Relaxed structures: SnSi6C7

In SnSi6C7, every Sn atom was replaced by Hf or Pb. Each began in the structure of SnSi6C7, and the atoms and the lattice relaxed within its symmetry.

HfSi6C7 (R3m), unstable to distortion according to a learned potential, relaxed in PBEsol (VASP):
{"group": "R3m", "cell": {"a": 3.131, "c": 54.647}, "sites": [["C", "3a", 0, 0, 0.1582], ["C", "3a", 0, 0, 0.2502], ["C", "3a", 0, 0, 0.3876], ["C", "3a", 0, 0, 0.5374], ["C", "3a", 0, 0, 0.6752], ["C", "3a", 0, 0, 0.7794], ["C", "3a", 0, 0, 0.9627], ["Hf", "3a", 0, 0, 0.4279], ["Si", "3a", 0, 0, 0.1929], ["Si", "3a", 0, 0, 0.2849], ["Si", "3a", 0, 0, 0.5722], ["Si", "3a", 0, 0, 0.7101], ["Si", "3a", 0, 0, 0.8136], ["Si", "3a", 0, 0, 0.9974]]}

PbSi6C7 (R3m), relaxed in PBEsol (VASP):
{"group": "R3m", "cell": {"a": 3.163, "c": 54.863}, "sites": [["C", "3a", 0, 0, 0.0375], ["C", "3a", 0, 0, 0.2191], ["C", "3a", 0, 0, 0.3252], ["C", "3a", 0, 0, 0.4623], ["C", "3a", 0, 0, 0.6136], ["C", "3a", 0, 0, 0.7498], ["C", "3a", 0, 0, 0.8412], ["Pb", "3a", 0, 0, 0.572], ["Si", "3a", 0, 0, 0.0031], ["Si", "3a", 0, 0, 0.1857], ["Si", "3a", 0, 0, 0.2908], ["Si", "3a", 0, 0, 0.4277], ["Si", "3a", 0, 0, 0.7153], ["Si", "3a", 0, 0, 0.8067]]}
